Tetragonal In4GaNAs4 from first principles

The starting structure is that of InAs (F-43m), with 1/5 of the As replaced by N and 1/5 of the In replaced by Ga in one ordered arrangement.

Our DFT code relaxed the cell in r2SCAN, with our DFT code's soft PAW datasets, plane waves to 500 eV, Gaussian smearing of 0.1 eV. A copy was also relaxed with the hybrid HSE06 (our DFT code) and PBEsol (our DFT code).

Computing times, on virtual CPUs of a shared AMD EPYC server
Method | k-points | One run
r2SCAN (our DFT code) | 6×6×6 | 98 s on 1 CPU
PBEsol (our DFT code) | 6×6×6 | 77 s on 1 CPU
LAK (VASP) | 6×6×6 | not given
MVS (VASP) | 6×6×6 | not given
r2SCANh (our DFT code) | 3×3×3 | 54 s on 2 CPUs
HSE06 (our DFT code) | 6×6×6 | 89 s on 8 CPUs
One run is the wall time to compute the 10-atom cell from scratch, at fixed geometry with those k-points, plus any analysis of its bands, orbitals and charges, which differs between methods. Semilocal runs correct the energies, forces and stresses of r2SCANh (our DFT code) for a coarse k-mesh, and a single run's time leaves them out.

The crystal is tetragonal (I-4). Its primitive cell in JSON:
{"lattice_angstrom": [[-4.5633, 4.5633, 2.905], [4.5633, -4.5633, 2.905], [4.5633, 4.5633, -2.905]], "species": ["N", "Ga", "As", "As", "As", "As", "In", "In", "In", "In"], "fractional": [[0.5, 0.5, 0.0], [0.25, 0.75, 0.5], [0.9188, 0.7144, 0.6052], [0.6864, 0.0812, 0.7956], [0.2856, 0.8908, 0.2044], [0.1092, 0.3136, 0.3948], [0.7977, 0.5299, 0.9075], [0.6225, 0.8902, 0.0925], [0.4701, 0.3775, 0.2677], [0.1098, 0.2023, 0.7323]]}

At 0 K, r2SCAN finds no imaginary vibration at the zone centre.

Property | Method and value
Band gap (eV) | r2SCAN gives 0.00, HSE06 gives 0.34, PBEsol gives 0.00
Formation energy (eV/atom) | r2SCAN gives −0.298, HSE06 gives −0.241, PBEsol gives −0.139
Volume per atom (Å³) | r2SCAN gives 24.20, HSE06 gives 24.16, PBEsol gives 23.96
Bulk modulus (GPa) | PBEsol gives 68

It has no band gap in r2SCAN. MVS in the program VASP disagrees on the band gap, giving 0.94 eV. The tight-binding model GFN1-xTB has no result, as it failed a test of convergence.